Relaxed structures: CdBrI

In a sheet of strained CdBrI, one Br atom in 12 was replaced by S or Se. All runs used one cell of 36 atoms, in which the atoms relaxed at a fixed lattice.

A sheet of CdBrI, under -0.8% of biaxial strain in its plane, relaxed in PBEsol (GPAW):
36
Lattice="12.2202 7.0553 0 -12.2202 7.0553 0 0 0 16.2934" pbc="T T F"
I -4.073 2.352 6.505
I 0 2.352 6.505
I 4.073 2.352 6.505
I -10.184 5.879 6.505
I -6.11 5.879 6.505
I -2.037 5.879 6.505
I 2.037 5.879 6.505
I 6.11 5.879 6.505
I 10.184 5.879 6.505
I -4.073 9.407 6.505
I 0 9.407 6.505
I 4.073 9.407 6.505
Cd 0 0 8.267
Cd -6.11 3.528 8.267
Cd -2.037 3.528 8.267
Cd 2.037 3.528 8.267
Cd 6.11 3.528 8.267
Cd -8.147 7.055 8.267
Cd -4.073 7.055 8.267
Cd 0 7.055 8.267
Cd 4.073 7.055 8.267
Cd 8.147 7.055 8.267
Cd -2.037 10.583 8.267
Cd 2.037 10.583 8.267
Br -2.037 1.176 9.78
Br 2.037 1.176 9.78
Br -8.147 4.704 9.78
Br -4.073 4.704 9.78
Br 0 4.704 9.78
Br 4.073 4.704 9.78
Br 8.147 4.704 9.78
Br -6.11 8.231 9.78
Br -2.037 8.231 9.78
Br 2.037 8.231 9.78
Br 6.11 8.231 9.78
Br 0 11.759 9.78

S substituting for Br in a sheet of CdBrI, under -0.8% of biaxial strain in its plane, 1 in 12, relaxed in PBEsol (GPAW):
36
Lattice="12.2202 7.0553 0 -12.2202 7.0553 0 0 0 16.2934" pbc="T T F"
I -0.058 2.385 6.385
I 4.132 2.385 6.385
I 2.037 12.868 6.385
I -4.118 2.385 6.484
I -2.088 5.902 6.484
I 6.162 5.902 6.484
I -4.029 9.441 6.484
I 0.007 9.351 6.484
I 4.067 9.351 6.484
I 2.037 5.734 6.581
I -6.236 5.952 6.581
I 10.31 5.952 6.581
Cd -2.02 3.518 8.243
Cd 6.094 3.518 8.243
Cd 2.037 10.602 8.243
Cd -0.002 7.021 8.291
Cd 4.075 7.021 8.291
Cd -4.103 7.074 8.291
Cd 8.176 7.074 8.291
Cd -2.006 10.599 8.291
Cd 6.079 10.599 8.291
Cd 0.167 0.096 8.397
Cd 2.037 3.335 8.397
Cd -8.314 7.152 8.397
S 2.037 1.176 9.646
Br -2.069 1.222 9.784
Br -4.081 4.708 9.757
Br -0.056 4.709 9.784
Br 4.129 4.709 9.784
Br 8.154 4.708 9.757
Br -2.037 8.231 9.77
Br 2.037 8.222 9.757
Br 6.11 8.231 9.77
Br -6.078 8.277 9.784
Br 0.023 11.708 9.784
Br 4.05 11.708 9.784

Se substituting for Br in a sheet of CdBrI, under -0.8% of biaxial strain in its plane, 1 in 12, relaxed in PBEsol (GPAW):
36
Lattice="12.2202 7.0553 0 -12.2202 7.0553 0 0 0 16.2934" pbc="T T F"
I -0.05 2.38 6.41
I 4.123 2.38 6.41
I 2.037 12.877 6.41
I -4.111 2.382 6.475
I -2.082 5.897 6.475
I 6.156 5.897 6.475
I -4.035 9.438 6.475
I 0.008 9.359 6.475
I 4.066 9.359 6.475
I 2.037 5.752 6.571
I -6.22 5.943 6.571
I 10.294 5.943 6.571
Cd -2.025 3.521 8.246
Cd 6.098 3.521 8.246
Cd 2.037 10.597 8.246
Cd -0.006 7.033 8.279
Cd 4.08 7.033 8.279
Cd -4.089 7.072 8.279
Cd 8.163 7.072 8.279
Cd -2.015 10.589 8.279
Cd 6.088 10.589 8.279
Cd 0.121 0.07 8.384
Cd 2.037 3.388 8.384
Cd -8.268 7.125 8.384
Br -2.096 1.221 9.785
Se 2.037 1.176 9.772
Br -4.081 4.708 9.753
Br -0.068 4.732 9.785
Br 4.142 4.732 9.785
Br 8.155 4.708 9.753
Br -2.037 8.231 9.767
Br 2.037 8.222 9.753
Br 6.11 8.231 9.767
Br -6.051 8.276 9.785
Br 0.009 11.685 9.785
Br 4.064 11.685 9.785
